Crystal record: Hf4AgZnAl4Ga2 (P-1)

Hf4AgZnAl4Ga2 was built from Hf4AgZnAl6 (C2/m; itself made from Hf2AgAl3 by substitution) by replacing 33.3% of the Al by Ga in an ordered pattern.

How was it computed?
PBEsol: plane-wave DFT (GPAW), gave the structure
PET-OMAD-S: machine-learned potential, relaxed for itself

Computing times, on virtual CPUs of a shared server
Method | k-points | One run
PBEsol (GPAW) | 7×7×4 | 3.5 min on 8 CPUs
PET-OMAD-S | n/a | under 1 s on 1 CPU
One run is the wall time to compute the 12-atom cell from scratch, at fixed geometry with those k-points, plus any analysis of its bands, orbitals and charges, which differs between methods.

The density of states is a broadened average over interpolated bands, and can be 20% or more from the value at the Fermi level itself.

Where are the atoms?
The crystal is triclinic (P-1). Its primitive cell in POSCAR format:
Hf4AgZnAl4Ga2
1.0
-2.6345 4.4876 -0.0048
2.6176 4.4776 -0.0006
-0.001 -3.0982 -8.5583
Ga Al Zn Ag Hf
2 4 1 1 4
Direct
0.5 0 0
0 0.5 0.5
0.2475 0.2491 0.2495
0 0.5 0
0.7525 0.7509 0.7505
0.5 0 0.5
0 0 0
0.5 0.5 0.5
0.9368 0.9338 0.3076
0.5614 0.566 0.1856
0.4386 0.434 0.8144
0.0632 0.0662 0.6924

What is known of its stability?
At 0 K, PET-OMAD-S finds no imaginary vibration in a supercell of 48 atoms. Its PBEsol energy of mixing from Hf4AgZnAl6 and Hf4AgZnGa6 in the C2/m structure is −7 meV/atom.

What does the calculation predict?
Method | Formation energy (eV/atom) | Volume per atom (Å³) | Bulk modulus (GPa) | Density of states within 0.4 eV of E_F (states/eV per atom)
PBEsol | −0.419 | 16.79 | n/a | 0.54
PET-OMAD-S | −0.421 | 16.68 | 117 | n/a

It has no band gap in PBEsol, and the states at the Fermi level are mainly Hf d.